Crystal record: MgAuZn2 (Fm-3m)

The starting structure is that of AuAgCd2 (Fm-3m), with Cd replaced by Zn and Ag replaced by Mg.

Structure relaxed by PBEsol in the program VASP. Relaxed separately: the machine-learned potential PET-OMat-S.

Computing times, on virtual CPUs of a shared server
Method | k-points | One run
PBEsol (VASP) | 10×10×10 | 25 s on 1 CPU
PET-OMat-S | n/a | under 1 s on 1 CPU
One run is the wall time to compute the 4-atom cell from scratch, at fixed geometry with those k-points, plus any analysis of its bands, orbitals and charges, which differs between methods.

A machine-learned potential finds that this structure, once disturbed, distorts and gains at least 63 meV per atom. The density of states is a broadened average over interpolated bands, and can be 20% or more from the value at the Fermi level itself. The Fermi velocity is from interpolated bands, which at times puts it 10 to 20% too low.

{"space_group": "Fm-3m (No. 225)", "abc_angstrom": [6.282, 6.282, 6.282], "angles": [90, 90, 90], "sites": [["Mg", "4a", 0, 0, 0], ["Zn", "8c", 0.25, 0.25, 0.25], ["Au", "4b", 0, 0, 0.5]]}

Property | PBEsol | PET-OMat-S
Formation energy (eV/atom) | −0.236 | −0.231
Volume per atom (Å³) | 15.50 | 16.26
Density of states at E_F (states/eV per atom) | 0.19 | n/a
Highest phonon at Γ (cm⁻¹) | 250 | 232
Mean Fermi velocity (10⁵ m/s) | 13.9 | n/a

It has no band gap in PBEsol.

At 0 K, PBEsol finds no imaginary vibration at the zone centre, though PET-OMat-S finds it unstable against strain.